Relaxed structures: Hf3N4

A uniaxial stress strained Hf3N4 along [110]. Positive strain is tensile. The atoms and the rest of the lattice relaxed, so that the only stress is the imposed one.

Hf3N4 (I-43d), -3% uniaxial strain along [110], relaxed in r2SCAN:
{"group": "Fdd2", "cell": {"a": 9.202, "b": 9.606, "c": 6.748}, "sites": [["Hf", "8a", 0, 0, 0.869], ["Hf", "16b", 0.0669, 0.1903, 0.5009], ["N", "16b", 0.057, 0.1255, 0.1859], ["N", "16b", 0.1246, 0.1881, 0.8161]]}

Hf3N4 (I-43d), -1.5% uniaxial strain along [110], relaxed in r2SCAN:
{"group": "Fdd2", "cell": {"a": 9.344, "b": 9.539, "c": 6.728}, "sites": [["Hf", "8a", 0, 0, 0.872], ["Hf", "16b", 0.0649, 0.1887, 0.5005], ["N", "16b", 0.0583, 0.1252, 0.1853], ["N", "16b", 0.1248, 0.1892, 0.8157]]}

Hf3N4 (I-43d), +1.5% uniaxial strain along [110], relaxed in r2SCAN:
{"group": "Fdd2", "cell": {"a": 9.438, "b": 9.629, "c": 6.688}, "sites": [["Hf", "8a", 0, 0, 0.8717], ["Hf", "16b", 0.0637, 0.1905, 0.5007], ["N", "16b", 0.0595, 0.1251, 0.1864], ["N", "16b", 0.1247, 0.4371, 0.0645]]}

Hf3N4 (I-43d), +3% uniaxial strain along [110], relaxed in r2SCAN:
{"group": "Fdd2", "cell": {"a": 9.397, "b": 9.771, "c": 6.67}, "sites": [["Hf", "8a", 0, 0, 0.8681], ["Hf", "16b", 0.0647, 0.1942, 0.5018], ["N", "16b", 0.0589, 0.1257, 0.1879], ["N", "16b", 0.1242, 0.4334, 0.0638]]}

Hf3N4 (I-43d), +3% uniaxial strain along [110], other dimensions held, relaxed in r2SCAN:
{"group": "Fdd2", "cell": {"a": 9.486, "b": 9.771, "c": 6.708}, "sites": [["Hf", "8a", 0, 0, 0.8693], ["Hf", "16b", 0.0639, 0.1935, 0.5017], ["N", "16b", 0.0612, 0.1259, 0.1894], ["N", "16b", 0.1242, 0.4324, 0.0619]]}
